Relaxed structures: Pt2NiCu3

Biaxial strain was applied to Pt2NiCu3 in the (001) plane. Positive strain is tensile. Indices refer to the conventional cell of the ordered crystal (Cm). The atoms and the rest of the lattice relaxed, so that the only stress is the imposed one.

Pt2NiCu3 (Cm), -1% biaxial strain in the (001) plane, relaxed in PBEsol (VASP):
{"group": "Cm", "cell": {"a": 13.132, "b": 2.64, "c": 4.462, "beta": 106.48}, "sites": [["Cu", "2a", 0.3319, 0.5, 0.5039], ["Cu", "2a", 0.3343, 0, 0.9941], ["Cu", "2a", 0.494, 0.5, 0.9838], ["Ni", "2a", 0.1717, 0, 0.5158], ["Pt", "2a", 0.1687, 0.5, 0.0186], ["Pt", "2a", 0.4993, 0, 0.4839]]}

Pt2NiCu3 (Cm), -2% biaxial strain in the (001) plane, relaxed in PBEsol (VASP):
{"group": "Cm", "cell": {"a": 13.0, "b": 2.613, "c": 4.49, "beta": 106.1}, "sites": [["Cu", "2a", 0.3314, 0.5, 0.504], ["Cu", "2a", 0.3349, 0, 0.9938], ["Cu", "2a", 0.4939, 0.5, 0.9833], ["Ni", "2a", 0.1718, 0, 0.5165], ["Pt", "2a", 0.1687, 0.5, 0.019], ["Pt", "2a", 0.4994, 0, 0.4834]]}

Pt2NiCu3 (Cm), -3% biaxial strain in the (001) plane, relaxed in PBEsol (VASP):
{"group": "Cm", "cell": {"a": 12.868, "b": 2.587, "c": 4.5, "beta": 104.62}, "sites": [["Cu", "2a", 0.3326, 0.5, 0.502], ["Cu", "2a", 0.3336, 0, 0.996], ["Cu", "2a", 0.4905, 0.5, 0.9658], ["Ni", "2a", 0.1749, 0, 0.5334], ["Pt", "2a", 0.0016, 0.5, 0.4708], ["Pt", "2a", 0.1667, 0.5, 0.032]]}

Pt2NiCu3 (Cm), -3% biaxial strain in the (001) plane, other dimensions held, relaxed in PBEsol (VASP):
{"group": "Cm", "cell": {"a": 12.867, "b": 2.587, "c": 4.428, "beta": 106.49}, "sites": [["Cu", "2a", 0.332, 0.5, 0.5044], ["Cu", "2a", 0.3343, 0, 0.9937], ["Cu", "2a", 0.4928, 0.5, 0.9799], ["Ni", "2a", 0.1729, 0, 0.5197], ["Pt", "2a", 0.1681, 0.5, 0.0214], ["Pt", "2a", 0.4998, 0, 0.481]]}
